Relaxed structures: In5P2As2Sb

In In5P2As2Sb, every In atom was replaced by Al or Ga. Each began in the structure of In5P2As2Sb, and the atoms and the lattice relaxed within its symmetry.

In5P2As2Sb (I-4m2), relaxed in r2SCAN (our DFT code):
{"group": "I-4m2", "cell": {"a": 4.328, "c": 30.539}, "sites": [["As", "4e", 0, 0, 0.2002], ["In", "2c", 0, 0.5, 0.25], ["In", "4f", 0, 0.5, 0.057], ["In", "4f", 0, 0.5, 0.6505], ["P", "4e", 0, 0, 0.3962], ["Sb", "2a", 0, 0, 0]]}

In5P2As2Sb (I-4m2), relaxed in SOGGA (VASP):
{"group": "I-4m2", "cell": {"a": 4.296, "c": 30.283}, "sites": [["As", "4e", 0, 0, 0.2001], ["In", "2c", 0, 0.5, 0.25], ["In", "4f", 0, 0.5, 0.0571], ["In", "4f", 0, 0.5, 0.6502], ["P", "4e", 0, 0, 0.3963], ["Sb", "2a", 0, 0, 0]]}

Al5P2As2Sb (I-4m2), relaxed in r2SCAN (our DFT code):
{"group": "I-4m2", "cell": {"a": 4.027, "c": 28.474}, "sites": [["Al", "2c", 0, 0.5, 0.25], ["Al", "4f", 0, 0.5, 0.0579], ["Al", "4f", 0, 0.5, 0.6508], ["As", "4e", 0, 0, 0.2003], ["P", "4e", 0, 0, 0.3956], ["Sb", "2a", 0, 0, 0]]}

Al5P2As2Sb (I-4m2), relaxed in SOGGA (VASP):
{"group": "I-4m2", "cell": {"a": 4.016, "c": 28.357}, "sites": [["Al", "2c", 0, 0.5, 0.25], ["Al", "4f", 0, 0.5, 0.0582], ["Al", "4f", 0, 0.5, 0.6505], ["As", "4e", 0, 0, 0.2002], ["P", "4e", 0, 0, 0.3956], ["Sb", "2a", 0, 0, 0]]}

Al5P2As2Sb (I-4m2), relaxed in LDA (CP2K):
{"group": "I-4m2", "cell": {"a": 3.991, "c": 28.187}, "sites": [["Al", "2c", 0, 0.5, 0.25], ["Al", "4f", 0, 0.5, 0.0577], ["Al", "4f", 0, 0.5, 0.6505], ["As", "4e", 0, 0, 0.2002], ["P", "4e", 0, 0, 0.3959], ["Sb", "2a", 0, 0, 0]]}

Ga5P2As2Sb (I-4m2), relaxed in r2SCAN (our DFT code):
{"group": "I-4m2", "cell": {"a": 4.013, "c": 28.349}, "sites": [["As", "4e", 0, 0, 0.2002], ["Ga", "2c", 0, 0.5, 0.25], ["Ga", "4f", 0, 0.5, 0.0574], ["Ga", "4f", 0, 0.5, 0.6504], ["P", "4e", 0, 0, 0.3961], ["Sb", "2a", 0, 0, 0]]}

Ga5P2As2Sb (I-4m2), relaxed in SOGGA (VASP):
{"group": "I-4m2", "cell": {"a": 3.99, "c": 28.154}, "sites": [["As", "4e", 0, 0, 0.2001], ["Ga", "2c", 0, 0.5, 0.25], ["Ga", "4f", 0, 0.5, 0.0576], ["Ga", "4f", 0, 0.5, 0.6501], ["P", "4e", 0, 0, 0.3962], ["Sb", "2a", 0, 0, 0]]}

Ga5P2As2Sb (I-4m2), relaxed in LDA (CP2K):
{"group": "I-4m2", "cell": {"a": 3.978, "c": 28.061}, "sites": [["As", "4e", 0, 0, 0.2001], ["Ga", "2c", 0, 0.5, 0.25], ["Ga", "4f", 0, 0.5, 0.0572], ["Ga", "4f", 0, 0.5, 0.6501], ["P", "4e", 0, 0, 0.3964], ["Sb", "2a", 0, 0, 0]]}

Ga5P2As2Sb (I-4m2), held on the lattice of In5P2As2Sb, relaxed in r2SCAN (our DFT code):
{"group": "I-4m2", "cell": {"a": 4.328, "c": 30.544}, "sites": [["As", "4e", 0, 0, 0.2001], ["Ga", "2c", 0, 0.5, 0.25], ["Ga", "4f", 0, 0.5, 0.0566], ["Ga", "4f", 0, 0.5, 0.6504], ["P", "4e", 0, 0, 0.3965], ["Sb", "2a", 0, 0, 0]]}

Ga5P2As2Sb (I-4m2), held on the lattice of In5P2As2Sb, relaxed in SOGGA (VASP):
{"group": "I-4m2", "cell": {"a": 4.296, "c": 30.283}, "sites": [["As", "4e", 0, 0, 0.2], ["Ga", "2c", 0, 0.5, 0.25], ["Ga", "4f", 0, 0.5, 0.0568], ["Ga", "4f", 0, 0.5, 0.6502], ["P", "4e", 0, 0, 0.3965], ["Sb", "2a", 0, 0, 0]]}
